Relaxed structures: PdSnSe4

Sheets with different numbers of (100) layers were taken from layered PdSnSe4, stacked as in the bulk. Indices refer to the conventional cell of the ordered crystal (C2/m). On the hexagonal axes of the simpler crystal in which Pd and Sn aren't told apart, (100) is of the type {0001}. Each sheet stands free in vacuum, and its atoms and in-plane lattice relaxed.

PdSnSe4 (C2/m), relaxed in HSE06+D3 (VASP):
{"group": "C2/m", "cell": {"a": 11.638, "b": 3.765, "c": 6.44, "beta": 100.5}, "sites": [["Pd", "2a", 0, 0, 0], ["Se", "4i", 0.1202, 0.5, 0.8943], ["Se", "4i", 0.1304, 0, 0.3562], ["Sn", "2d", 0, 0.5, 0.5]]}

A sheet of PdSnSe4 (C2/m), 1 layer, relaxed in HSE06+D3 (VASP):
6
Lattice="3.7437 0 0 0 6.4301 0 0 0 16.0769" pbc="T T F"
Se 0 4.412 6.539
Se 1.872 0.937 6.654
Pd 0 0 8.038
Sn 1.872 3.215 8.038
Se 1.872 5.493 9.423
Se 0 2.018 9.538

A sheet of PdSnSe4 (C2/m), 1 layer, relaxed in rVV10 (our DFT code):
6
Lattice="3.8314 0 0 0 6.5951 0 0 0 16.0769" pbc="T T F"
Se 0 4.528 6.494
Se 1.916 0.961 6.613
Pd 0 0 8.038
Sn 1.916 3.298 8.038
Se 1.916 5.634 9.464
Se 0 2.067 9.583

A sheet of PdSnSe4 (C2/m), 1 layer, relaxed in r2SCAN+D3(BJ) (our DFT code):
6
Lattice="3.7541 0 0 0 6.4576 0 0 0 16.0769" pbc="T T F"
Se 0 4.426 6.527
Se 1.877 0.947 6.641
Pd 0 0 8.038
Sn 1.877 3.229 8.038
Se 1.877 5.51 9.436
Se 0 2.032 9.55

A sheet of PdSnSe4 (C2/m), 1 layer, relaxed in SCAN+rVV10 (VASP):
6
Lattice="3.7481 0 0 0 6.4615 0 0 0 16.0769" pbc="T T F"
Se 0 4.439 6.531
Se 1.874 0.941 6.65
Pd 0 0 8.038
Sn 1.874 3.231 8.038
Se 1.874 5.521 9.427
Se 0 2.023 9.546

A sheet of PdSnSe4 (C2/m), 2 layers, relaxed in HSE06+D3 (VASP):
12
Lattice="3.7546 0 0 0 6.4357 0 0 0 21.7419" pbc="T T F"
Se 0 4.418 6.514
Se 1.877 0.949 6.627
Pd 0 0.008 8.006
Sn 1.877 3.225 8
Se 1.877 5.511 9.386
Se 0 2.019 9.508
Se 1.877 3.345 12.233
Se 0 6.289 12.356
Sn 0 2.139 13.742
Pd 1.877 5.356 13.736
Se 0 4.415 15.115
Se 1.877 0.945 15.228

A sheet of PdSnSe4 (C2/m), 2 layers, relaxed in rVV10 (our DFT code):
12
Lattice="3.8582 0 0 0 6.6129 0 0 0 21.7419" pbc="T T F"
Se 0 4.541 6.505
Se 1.929 0.965 6.625
Pd 0 0.001 8.048
Sn 1.929 3.306 8.015
Se 1.929 5.649 9.468
Se 0 2.066 9.592
Se 1.929 3.445 12.15
Se 0 6.475 12.274
Sn 0 2.206 13.727
Pd 1.929 5.51 13.694
Se 0 4.547 15.117
Se 1.929 0.97 15.237

A sheet of PdSnSe4 (C2/m), 2 layers, relaxed in r2SCAN+D3(BJ) (our DFT code):
12
Lattice="3.7691 0 0 0 6.4667 0 0 0 21.7419" pbc="T T F"
Se 0 4.435 6.519
Se 1.885 0.959 6.629
Pd 0 0.007 8.023
Sn 1.885 3.239 8.011
Se 1.885 5.529 9.416
Se 0 2.031 9.535
Se 1.885 3.359 12.207
Se 0 6.327 12.326
Sn 0 2.151 13.731
Pd 1.885 5.383 13.719
Se 0 4.43 15.113
Se 1.885 0.955 15.223

A sheet of PdSnSe4 (C2/m), 2 layers, relaxed in SCAN+rVV10 (VASP):
12
Lattice="3.7665 0 0 0 6.4655 0 0 0 21.7419" pbc="T T F"
Se 0 4.468 6.508
Se 1.883 0.976 6.628
Pd 0 0.032 8.011
Sn 1.883 3.267 8.001
Se 1.883 5.562 9.398
Se 0 2.046 9.522
Se 1.883 3.343 12.22
Se 0 6.292 12.344
Sn 0 2.122 13.741
Pd 1.883 5.357 13.73
Se 0 4.413 15.114
Se 1.883 0.92 15.234

A sheet of PdSnSe4 (C2/m), 4 layers, relaxed in HSE06+D3 (VASP):
24
Lattice="3.7598 0 0 0 6.4364 0 0 0 33.0718" pbc="T T F"
Se 0 4.408 6.463
Se 1.88 0.936 6.577
Sn 1.88 3.215 7.948
Pd 0 6.433 7.955
Se 1.88 5.502 9.333
Se 0 2.01 9.454
Se 1.88 3.35 12.178
Se 0 6.301 12.297
Sn 0 2.147 13.673
Pd 1.88 5.365 13.674
Se 0 4.429 15.05
Se 1.88 0.945 15.166
Se 0 2.275 17.906
Se 1.88 5.227 18.022
Sn 1.88 1.072 19.399
Pd 0 4.291 19.398
Se 1.88 3.355 20.775
Se 0 6.306 20.893
Se 1.88 1.21 23.618
Se 0 4.155 23.739
Sn 0 0.005 25.124
Pd 1.88 3.223 25.117
Se 0 2.284 26.495
Se 1.88 5.248 26.609

A sheet of PdSnSe4 (C2/m), 4 layers, relaxed in rVV10 (our DFT code):
24
Lattice="3.8719 0 0 0 6.6297 0 0 0 33.0718" pbc="T T F"
Se 0 4.549 6.537
Se 1.936 0.96 6.658
Sn 1.936 3.31 8.043
Pd 0 6.626 8.076
Se 1.936 5.661 9.491
Se 0 2.068 9.614
Se 1.936 3.455 12.167
Se 0 6.491 12.29
Sn 0 2.21 13.711
Pd 1.936 5.523 13.708
Se 0 4.557 15.127
Se 1.936 0.963 15.247
Se 0 2.353 17.825
Se 1.936 5.39 17.945
Sn 1.936 1.107 19.361
Pd 0 4.423 19.363
Se 1.936 3.455 20.782
Se 0 6.491 20.905
Se 1.936 1.249 23.458
Se 0 4.285 23.58
Sn 0 0.006 25.029
Pd 1.936 3.32 24.995
Se 0 2.357 26.414
Se 1.936 5.397 26.535

A sheet of PdSnSe4 (C2/m), 4 layers, relaxed in r2SCAN+D3(BJ) (our DFT code):
24
Lattice="3.7751 0 0 0 6.471 0 0 0 33.0718" pbc="T T F"
Se 0 4.429 6.48
Se 1.888 0.95 6.591
Sn 1.888 3.233 7.972
Pd 0 6.469 7.983
Se 1.888 5.525 9.374
Se 0 2.024 9.493
Se 1.888 3.366 12.175
Se 0 6.343 12.29
Sn 0 2.159 13.682
Pd 1.888 5.394 13.681
Se 0 4.445 15.072
Se 1.888 0.952 15.185
Se 0 2.285 17.887
Se 1.888 5.263 17.999
Sn 1.888 1.078 19.39
Pd 0 4.314 19.39
Se 1.888 3.365 20.782
Se 0 6.342 20.896
Se 1.888 1.213 23.579
Se 0 4.183 23.698
Sn 0 0.004 25.1
Pd 1.888 3.239 25.089
Se 0 2.287 26.481
Se 1.888 5.279 26.592

A sheet of PdSnSe4 (C2/m), 4 layers, relaxed in SCAN+rVV10 (VASP):
24
Lattice="3.7702 0 0 0 6.4724 0 0 0 33.0718" pbc="T T F"
Se 0 4.466 6.364
Se 1.885 0.963 6.485
Pd 0 0.022 7.871
Sn 1.885 3.259 7.851
Se 1.885 5.555 9.255
Se 0 2.042 9.376
Se 1.885 3.362 12.126
Se 0 6.318 12.245
Sn 0 2.139 13.629
Pd 1.885 5.38 13.635
Se 0 4.436 15.02
Se 1.885 0.931 15.141
Se 0 2.307 17.931
Se 1.885 5.274 18.052
Sn 1.885 1.099 19.443
Pd 0 4.33 19.437
Se 1.885 3.393 20.827
Se 0 6.348 20.946
Se 1.885 1.196 23.696
Se 0 4.155 23.817
Pd 1.885 3.216 25.201
Sn 0 6.451 25.221
Se 0 2.275 26.587
Se 1.885 5.244 26.708
